Relaxed structures: Na8Ti3SnO12

Hydrostatic pressure was applied to Na8Ti3SnO12. The atoms and the lattice relaxed at each pressure.

Na8Ti3SnO12 (C2), at 2 GPa, relaxed in PBEsol:
{"group": "C2", "cell": {"a": 5.339, "b": 9.254, "c": 10.86, "beta": 99.8}, "sites": [["Na", "2a", 0, 0.915, 0], ["Na", "2b", 0, 0.0852, 0.5], ["Na", "4c", 0.2357, 0.0779, 0.247], ["Na", "4c", 0.2393, 0.9224, 0.7514], ["Na", "4c", 0.249, 0.2506, 0.7522], ["O", "4c", 0.0877, 0.4144, 0.8994], ["O", "4c", 0.0921, 0.5778, 0.3943], ["O", "4c", 0.1394, 0.2745, 0.3948], ["O", "4c", 0.1545, 0.1032, 0.8981], ["O", "4c", 0.155, 0.7253, 0.8993], ["O", "4c", 0.1575, 0.9029, 0.3932], ["Sn", "2b", 0, 0.7511, 0.5], ["Ti", "2a", 0, 0.2503, 0], ["Ti", "2a", 0, 0.5821, 0], ["Ti", "2b", 0, 0.4184, 0.5]]}

Na8Ti3SnO12 (C2), at 4 GPa, relaxed in PBEsol:
{"group": "C2", "cell": {"a": 5.312, "b": 9.206, "c": 10.77, "beta": 99.8}, "sites": [["Na", "2a", 0, 0.9151, 0], ["Na", "2b", 0, 0.0851, 0.5], ["Na", "4c", 0.2348, 0.0778, 0.247], ["Na", "4c", 0.2381, 0.9224, 0.7516], ["Na", "4c", 0.2494, 0.2505, 0.7522], ["O", "4c", 0.0889, 0.4147, 0.8987], ["O", "4c", 0.0933, 0.5776, 0.3934], ["O", "4c", 0.1385, 0.2735, 0.3939], ["O", "4c", 0.1536, 0.1027, 0.8977], ["O", "4c", 0.154, 0.7264, 0.8985], ["O", "4c", 0.1567, 0.9034, 0.3927], ["Sn", "2b", 0, 0.7508, 0.5], ["Ti", "2a", 0, 0.2505, 0], ["Ti", "2a", 0, 0.5823, 0], ["Ti", "2b", 0, 0.4181, 0.5]]}

Na8Ti3SnO12 (C2), at 8 GPa, relaxed in PBEsol:
{"group": "C2", "cell": {"a": 5.264, "b": 9.123, "c": 10.613, "beta": 99.78}, "sites": [["Na", "2a", 0, 0.9154, 0], ["Na", "2b", 0, 0.0848, 0.5], ["Na", "4c", 0.2334, 0.0776, 0.247], ["Na", "4c", 0.2362, 0.9224, 0.7519], ["Na", "4c", 0.2499, 0.7505, 0.2477], ["O", "4c", 0.0908, 0.4152, 0.8973], ["O", "4c", 0.0952, 0.5772, 0.3919], ["O", "4c", 0.137, 0.2719, 0.3923], ["O", "4c", 0.1522, 0.102, 0.897], ["O", "4c", 0.1524, 0.7281, 0.897], ["O", "4c", 0.1554, 0.9043, 0.3918], ["Sn", "2b", 0, 0.7502, 0.5], ["Ti", "2a", 0, 0.2508, 0], ["Ti", "2a", 0, 0.5826, 0], ["Ti", "2b", 0, 0.4177, 0.5]]}
